Relaxed structures: RbF

In RbF, a fraction x of the Rb atoms was replaced by Cs. Every composition used one cell of 8 atoms with 4 of these sites, and the atoms and the lattice relaxed.

CsRb3F4 (Pm-3m), relaxed in r2SCAN (our DFT code):
{"group": "Pm-3m", "cell": {"a": 5.749}, "sites": [["Cs", "1a", 0, 0, 0], ["F", "1b", 0.5, 0.5, 0.5], ["F", "3d", 0, 0, 0.5], ["Rb", "3c", 0, 0.5, 0.5]]}

CsRbF2 (P4/mmm), relaxed in r2SCAN (our DFT code):
{"group": "P4/mmm", "cell": {"a": 4.137, "c": 5.841}, "sites": [["Cs", "1a", 0, 0, 0], ["F", "1b", 0, 0, 0.5], ["F", "1c", 0.5, 0.5, 0], ["Rb", "1d", 0.5, 0.5, 0.5]]}

CsRbF2 (P4/mmm), relaxed in PBE+D3(BJ) (CP2K):
{"group": "P4/mmm", "cell": {"a": 4.17, "c": 5.886}, "sites": [["Cs", "1a", 0, 0, 0], ["F", "1b", 0, 0, 0.5], ["F", "1c", 0.5, 0.5, 0], ["Rb", "1d", 0.5, 0.5, 0.5]]}
